Relaxed structures: AlB3N4

In AlB3N4, every Al atom was replaced by Sc or In. Each began in the structure of AlB3N4, and the atoms and the lattice relaxed within its symmetry.

ScB3N4 (Imm2), held on the lattice of AlB3N4, relaxed in PBE+D3(BJ) (VASP):
{"group": "Imm2", "cell": {"a": 2.638, "b": 13.252, "c": 4.705}, "sites": [["B", "2a", 0, 0, 0.1908], ["B", "4d", 0, 0.2496, 0.8184], ["N", "2a", 0, 0, 0.9106], ["N", "2b", 0, 0.5, 0.7891], ["N", "4d", 0, 0.2529, 0.1525], ["Sc", "2b", 0, 0.5, 0.1676]]}
